Relaxed structures: SnO2

Films of SnO2 with (100) faces were cut to different thicknesses. Each has the bulk's composition, and bare surfaces. The in-plane lattice was held at the bulk's, and all atoms relaxed.

The (100) surface of SnO2 (I41/amd), 4.0 Å film, relaxed in LDA (VASP):
12
Lattice="10.2093 0 0 0 3.9787 0 0 0 14.9893" pbc="T T F"
O 0.704 0 6.24
O 6.953 1.989 6.24
O 4.585 0 6.607
O 3.072 1.989 6.607
Sn 2.564 0 6.891
Sn 5.093 1.989 6.891
Sn 10.198 0 8.098
Sn 7.669 1.989 8.098
O 8.177 0 8.382
O 9.69 1.989 8.382
O 1.848 0 8.75
O 5.809 1.989 8.75

The (100) surface of SnO2 (I41/amd), 6.0 Å film, relaxed in LDA (VASP):
18
Lattice="10.2093 0 0 0 3.9787 0 0 0 16.9786" pbc="T T F"
O 4.6 0 6.141
O 3.057 1.989 6.141
O 0.616 0 6.536
Sn 2.552 0 6.535
Sn 5.105 1.989 6.535
O 7.041 1.989 6.536
Sn 0.033 0 8.489
O 2.426 0 8.489
O 8.15 0 8.489
O 5.231 1.989 8.489
Sn 7.624 1.989 8.489
O 9.717 1.989 8.489
O 0.616 0 10.443
Sn 2.552 0 10.444
Sn 5.105 1.989 10.444
O 7.041 1.989 10.443
O 4.6 0 10.837
O 3.057 1.989 10.837

The (100) surface of SnO2 (I41/amd), 8.0 Å film, relaxed in LDA (VASP):
24
Lattice="10.2093 0 0 0 3.9787 0 0 0 18.9679" pbc="T T F"
O 4.589 0 6.329
O 3.068 1.989 6.329
O 0.641 0 6.409
O 7.016 1.989 6.409
Sn 2.556 0 6.658
Sn 5.101 1.989 6.658
Sn 0.013 0 8.342
Sn 7.644 1.989 8.342
O 8.14 0 8.378
O 9.727 1.989 8.378
O 2.158 0 8.6
O 5.499 1.989 8.6
O 0.395 0 10.368
O 7.262 1.989 10.368
Sn 2.54 0 10.626
O 4.622 0 10.59
O 3.035 1.989 10.59
Sn 5.117 1.989 10.626
Sn 10.206 0 12.31
Sn 7.66 1.989 12.31
O 1.912 0 12.559
O 8.173 0 12.639
O 5.745 1.989 12.559
O 9.694 1.989 12.639
